Relaxed structures: MoMn3O8

Biaxial strain was applied to MoMn3O8 in the (001) plane. Positive strain is tensile. Indices refer to the conventional cell of the ordered crystal (P2/m). On the tetragonal axes of the simpler crystal in which Mn and Mo aren't told apart, (001) is of the type {100}. The atoms and the rest of the lattice relaxed, so that the only stress is the imposed one.

MoMn3O8 (P2/m), -2% biaxial strain in the (001) plane, spin-polarized, relaxed in PBE (Quantum ESPRESSO):
{"group": "P2/m", "cell": {"a": 4.458, "b": 2.812, "c": 9.304, "beta": 90.83}, "sites": [["Mn", "1a", 0, 0, 0], ["Mn", "2n", 0.4919, 0.5, 0.7631], ["Mo", "1c", 0, 0, 0.5], ["O", "2m", 0.2814, 0, 0.6581], ["O", "2m", 0.3024, 0, 0.1507], ["O", "2n", 0.1979, 0.5, 0.9058], ["O", "2n", 0.2328, 0.5, 0.3988]]}

MoMn3O8 (P2/m), -1% biaxial strain in the (001) plane, spin-polarized, relaxed in PBE (Quantum ESPRESSO):
{"group": "P2/m", "cell": {"a": 4.503, "b": 2.841, "c": 9.207, "beta": 90.9}, "sites": [["Mn", "1a", 0, 0, 0], ["Mn", "2n", 0.4918, 0.5, 0.7636], ["Mo", "1c", 0, 0, 0.5], ["O", "2m", 0.2868, 0, 0.6567], ["O", "2m", 0.3074, 0, 0.148], ["O", "2n", 0.1917, 0.5, 0.9038], ["O", "2n", 0.2257, 0.5, 0.3972]]}

MoMn3O8 (P2/m), +1% biaxial strain in the (001) plane, spin-polarized, relaxed in PBE (Quantum ESPRESSO):
{"group": "P2/m", "cell": {"a": 4.594, "b": 2.898, "c": 9.003, "beta": 90.94}, "sites": [["Mn", "1a", 0, 0, 0], ["Mn", "2n", 0.4915, 0.5, 0.7642], ["Mo", "1c", 0, 0, 0.5], ["O", "2m", 0.2948, 0, 0.6546], ["O", "2m", 0.3161, 0, 0.144], ["O", "2n", 0.1827, 0.5, 0.9008], ["O", "2n", 0.2139, 0.5, 0.3941]]}

MoMn3O8 (P2/m), +2% biaxial strain in the (001) plane, spin-polarized, relaxed in PBE (Quantum ESPRESSO):
{"group": "P2/m", "cell": {"a": 4.639, "b": 2.927, "c": 8.91, "beta": 90.93}, "sites": [["Mn", "1a", 0, 0, 0], ["Mn", "2n", 0.4917, 0.5, 0.7643], ["Mo", "1c", 0, 0, 0.5], ["O", "2m", 0.2975, 0, 0.6537], ["O", "2m", 0.3189, 0, 0.1428], ["O", "2n", 0.1798, 0.5, 0.8998], ["O", "2n", 0.2093, 0.5, 0.393]]}

MoMn3O8 (P2/m), +2% biaxial strain in the (001) plane, other dimensions held, spin-polarized, relaxed in PBE (Quantum ESPRESSO):
{"group": "P2/m", "cell": {"a": 4.647, "b": 2.927, "c": 9.098, "beta": 90.93}, "sites": [["Mn", "1a", 0, 0, 0], ["Mn", "2n", 0.4904, 0.5, 0.7639], ["Mo", "1c", 0, 0, 0.5], ["O", "2m", 0.293, 0, 0.6543], ["O", "2m", 0.317, 0, 0.1458], ["O", "2n", 0.1829, 0.5, 0.902], ["O", "2n", 0.2117, 0.5, 0.396]]}
